Ti2MnCN2 (P3m1)

This crystal was built from Ti2SnCN2 (P3m1; itself made from TiN by substitution) by replacing Sn by Mn.

How was it computed?
VASP relaxed the cell in PBEsol, with PBE PAW potentials (C, N, Ti_sv, Mn_pv), a 520 eV cutoff, Gaussian smearing of 0.1 eV. A copy was also relaxed with the machine-learned potential MACE-MPA-0.

Computing times, on virtual CPUs of a shared server
Method | k-points | One run
PBEsol (VASP) | 14×14×5 | 5.4 min on 1 CPU
MACE-MPA-0 | n/a | under 1 s on 1 CPU
One run is the wall time to compute the 6-atom cell from scratch, at fixed geometry with those k-points, plus any analysis of its bands, orbitals and charges, which differs between methods.

The density of states is a broadened average over interpolated bands, and can be 20% or more from the value at the Fermi level itself. The formation energy's elemental references include diamond-cubic C and antiferromagnetic fcc Mn. The spins were started parallel, and another order may lie lower.

What does the calculation predict?
Property | Method and value
Formation energy (eV/atom) | PBEsol gives −1.172, MACE-MPA-0 gives −1.061
Spin moment per atom (μB) | PBEsol gives 0.26
Volume per atom (Å³) | PBEsol gives 9.01, MACE-MPA-0 gives 9.16
Bulk modulus (GPa) | MACE-MPA-0 gives 172
Density of states at E_F (states/eV per atom) | PBEsol gives 0.54

It has no band gap in PBEsol, and the states at the Fermi level are mainly Ti d and Mn d.

What is known of its stability?
At 0 K, MACE-MPA-0 finds no imaginary vibration in a supercell of 24 atoms.

Where are the atoms?
The crystal is trigonal (P3m1). Its primitive cell in fractional coordinates:
a, b, c = 2.966, 2.966, 7.098 Å; α, β, γ = 90°, 90°, 120°
C 0.6667 0.3333 0.8145
N 0.3333 0.6667 0.168
N 0 0 0.5007
Ti 0 0 0.9921
Ti 0.6667 0.3333 0.3447
Mn 0.3333 0.6667 0.68